Relaxed structures: Ni3Zn3GaSb

Biaxial strain was applied to Ni3Zn3GaSb in the (001) plane. Positive strain is tensile. Indices refer to the conventional cell of the ordered crystal (Amm2). The atoms and the rest of the lattice relaxed, so that the only stress is the imposed one.

Ni3Zn3GaSb (Amm2), -2.4% biaxial strain in the (001) plane, relaxed in PBEsol (VASP):
{"group": "Amm2", "cell": {"a": 4.124, "b": 5.287, "c": 9.817}, "sites": [["Ga", "2b", 0.5, 0, 0.7009], ["Ni", "2a", 0, 0, 0.8371], ["Ni", "4e", 0.5, 0.2491, 0.4223], ["Sb", "2a", 0, 0, 0.3324], ["Zn", "2b", 0.5, 0, 0.1316], ["Zn", "4d", 0, 0.2455, 0.5767]]}

Ni3Zn3GaSb (Amm2), -1.2% biaxial strain in the (001) plane, relaxed in PBEsol (VASP):
{"group": "Amm2", "cell": {"a": 4.175, "b": 5.352, "c": 9.61}, "sites": [["Ga", "2b", 0.5, 0, 0.6973], ["Ni", "2a", 0, 0, 0.8334], ["Ni", "4e", 0.5, 0.2479, 0.4221], ["Sb", "2a", 0, 0, 0.3343], ["Zn", "2b", 0.5, 0, 0.1343], ["Zn", "4d", 0, 0.2482, 0.5783]]}

Ni3Zn3GaSb (Amm2), +1.2% biaxial strain in the (001) plane, relaxed in PBEsol (VASP):
{"group": "Amm2", "cell": {"a": 4.276, "b": 5.482, "c": 9.285}, "sites": [["Ga", "2b", 0.5, 0, 0.6924], ["Ni", "2a", 0, 0, 0.83], ["Ni", "4e", 0.5, 0.2443, 0.4215], ["Sb", "2a", 0, 0, 0.3369], ["Zn", "2b", 0.5, 0, 0.1374], ["Zn", "4d", 0, 0.247, 0.0801]]}

Ni3Zn3GaSb (Amm2), +2.4% biaxial strain in the (001) plane, relaxed in PBEsol (VASP):
{"group": "Amm2", "cell": {"a": 4.327, "b": 5.547, "c": 9.154}, "sites": [["Ga", "2b", 0.5, 0, 0.6909], ["Ni", "2a", 0, 0, 0.8295], ["Ni", "4e", 0.5, 0.2417, 0.421], ["Sb", "2a", 0, 0, 0.338], ["Zn", "2b", 0.5, 0, 0.1377], ["Zn", "4d", 0, 0.2451, 0.081]]}

Ni3Zn3GaSb (Amm2), +2.4% biaxial strain in the (001) plane, other dimensions held, relaxed in PBEsol (VASP):
{"group": "Amm2", "cell": {"a": 4.327, "b": 5.547, "c": 9.434}, "sites": [["Ga", "2b", 0.5, 0, 0.6968], ["Ni", "2a", 0, 0, 0.8306], ["Ni", "4e", 0.5, 0.2428, 0.4217], ["Sb", "2a", 0, 0, 0.3364], ["Zn", "2b", 0.5, 0, 0.1335], ["Zn", "4d", 0, 0.2483, 0.0797]]}
